YCu2BiO2Se2 (Cm)

YCu2BiO2Se2 was modelled from YCu2BiO2Se2 (P4mm) by rearranging the Y and Bi atoms into a pattern of space group Cm.

VASP relaxed the cell in HSE06, with PBE PAW potentials (O, Cu, Se, Y_sv, Bi_d), a 520 eV cutoff, Gaussian smearing of 0.02 eV, 25% exact exchange screened at 0.2 1/Å, and energies, forces and stresses corrected to twice the k-points along each axis by r2SCAN's change. A copy was also relaxed with r2SCAN (VASP).

Computing times, on virtual CPUs of a shared Intel Xeon server
Method | k-points | One run
HSE06 (VASP) | 2×2×2 | 25 min on 16 CPUs
r2SCAN (VASP) | 4×4×3 | 7.1 min on 16 CPUs
v2-sregTM (VASP) | 4×4×3 | 5.3 min on 12 CPUs
M11 (VASP) | 2×2×2 | 33 min on 16 CPUs
One run is the wall time to compute the 24-atom cell from scratch, at fixed geometry with those k-points, plus any analysis of its bands, orbitals and charges, which differs between methods. Semilocal runs correct the energies, forces and stresses of HSE06 (VASP) for a coarse k-mesh, and a single run's time leaves them out.

Spin-orbit coupling is left out of the properties listed below, though the crystal holds Bi. The HSE06 k-mesh is coarse, which can put its gap about 0.1 eV off.

Monoclinic, Cm (No. 8), with a = 16.523 Å, b = 5.504 Å, c = 8.878 Å, β = 90.1°
O 4b (0.4171, 0.250, 0.130), 4b (0.0831, 0.251, 0.126), 4b (0.2498, 0.250, 0.124)
Cu 4b (0.4186, 0.251, 0.633), 4b (0.0826, 0.249, 0.629), 4b (0.2490, 0.248, 0.629)
Se 2a (0.9996, 0, 0.448), 2a (0.6637, 0, 0.452), 2a (0.3365, 0, 0.455), 2a (0.5032, 0, 0.814), 2a (0.1638, 0, 0.812), 2a (0.8329, 0, 0.808)
Y 2a (0, 0, 0.999), 2a (0.6650, 0, 0.995), 2a (0.5014, 0, 0.258)
Bi 2a (0.3341, 0, 0.993), 2a (0.1658, 0, 0.260), 2a (0.8337, 0, 0.264)

Band gap (eV): HSE06 gives 1.84, r2SCAN gives 1.21
Formation energy (eV/atom): HSE06 gives −1.460, r2SCAN gives −1.476
Volume per atom (Å³): HSE06 gives 16.82, r2SCAN gives 16.83
Harmonic-mean electron mass (m_e): r2SCAN gives 0.336

In HSE06 the gap is indirect; the valence edge is mainly Se p and Cu d. M11 typically makes a semiconductor's gap 4.2 eV too wide. The hybrid M11 in the program VASP disagrees on the band gap, giving 6.75 eV.

At 0 K, the machine-learned potential SevenNet-0 finds no imaginary vibration in a supercell of 48 atoms. In HSE06 another ordering, of space group Cmm2, lies 4 meV/atom lower.